Relaxed structures: Y3GaO

In Y3GaO, a fraction x of the Y atoms was replaced by Sc. Every composition used one cell of 10 atoms with 6 of these sites, and the atoms and the lattice relaxed.

Y3GaO (Cmcm), relaxed in PBEsol:
{"group": "Cmcm", "cell": {"a": 3.608, "b": 12.092, "c": 9.331}, "sites": [["Ga", "4c", 0, 0.2548, 0.25], ["O", "4a", 0, 0, 0], ["Y", "4c", 0, 0.052, 0.75], ["Y", "8f", 0, 0.372, 0.5496]]}

Y3GaO (Cmcm), relaxed in r2SCAN+rVV10:
{"group": "Cmcm", "cell": {"a": 3.659, "b": 12.223, "c": 9.357}, "sites": [["Ga", "4c", 0, 0.2546, 0.25], ["O", "4a", 0, 0, 0], ["Y", "4c", 0, 0.054, 0.75], ["Y", "8f", 0, 0.3727, 0.5514]]}

Y3GaO (Cmcm), relaxed in HSE06:
{"group": "Cmcm", "cell": {"a": 3.675, "b": 12.319, "c": 9.372}, "sites": [["Ga", "4c", 0, 0.2552, 0.25], ["O", "4a", 0, 0, 0], ["Y", "4c", 0, 0.054, 0.75], ["Y", "8f", 0, 0.3736, 0.5523]]}

YSc2GaO (Cmcm), relaxed in PBEsol:
{"group": "Cmcm", "cell": {"a": 3.38, "b": 11.278, "c": 9.17}, "sites": [["Ga", "4c", 0, 0.2402, 0.25], ["O", "4a", 0, 0, 0], ["Sc", "8f", 0, 0.3714, 0.5407], ["Y", "4c", 0, 0.0463, 0.75]]}

YSc2GaO (Cmcm), relaxed in r2SCAN+rVV10:
{"group": "Cmcm", "cell": {"a": 3.437, "b": 11.401, "c": 9.15}, "sites": [["Ga", "4c", 0, 0.2413, 0.25], ["O", "4a", 0, 0, 0], ["Sc", "8f", 0, 0.3719, 0.5431], ["Y", "4c", 0, 0.0481, 0.75]]}

YSc2GaO (Cmcm), relaxed in HSE06:
{"group": "Cmcm", "cell": {"a": 3.463, "b": 11.498, "c": 9.132}, "sites": [["Ga", "4c", 0, 0.2429, 0.25], ["O", "4a", 0, 0, 0], ["Sc", "8f", 0, 0.3727, 0.5441], ["Y", "4c", 0, 0.0475, 0.75]]}

YSc5Ga2O2 (Amm2), relaxed in PBEsol:
{"group": "Amm2", "cell": {"a": 8.932, "b": 3.347, "c": 11.261}, "sites": [["Ga", "2a", 0, 0, 0.2517], ["Ga", "2b", 0.5, 0, 0.7581], ["O", "4c", 0.2404, 0, 0.9986], ["Sc", "2a", 0, 0, 0.9543], ["Sc", "4c", 0.2006, 0, 0.6265], ["Sc", "4c", 0.2851, 0, 0.3705], ["Y", "2b", 0.5, 0, 0.0448]]}

Sc3GaO (Cmcm), relaxed in PBEsol:
{"group": "Cmcm", "cell": {"a": 3.316, "b": 11.238, "c": 8.693}, "sites": [["Ga", "4c", 0, 0.2538, 0.25], ["O", "4a", 0, 0, 0], ["Sc", "4c", 0, 0.0448, 0.75], ["Sc", "8f", 0, 0.3727, 0.5444]]}

Sc3GaO (Cmcm), relaxed in r2SCAN+rVV10:
{"group": "Cmcm", "cell": {"a": 3.347, "b": 11.335, "c": 8.703}, "sites": [["Ga", "4c", 0, 0.2543, 0.25], ["O", "4a", 0, 0, 0], ["Sc", "4c", 0, 0.0456, 0.75], ["Sc", "8f", 0, 0.3729, 0.5461]]}

Sc3GaO (Cmcm), relaxed in HSE06:
{"group": "Cmcm", "cell": {"a": 3.357, "b": 11.416, "c": 8.713}, "sites": [["Ga", "4c", 0, 0.2552, 0.25], ["O", "4a", 0, 0, 0], ["Sc", "4c", 0, 0.0448, 0.75], ["Sc", "8f", 0, 0.3733, 0.5467]]}
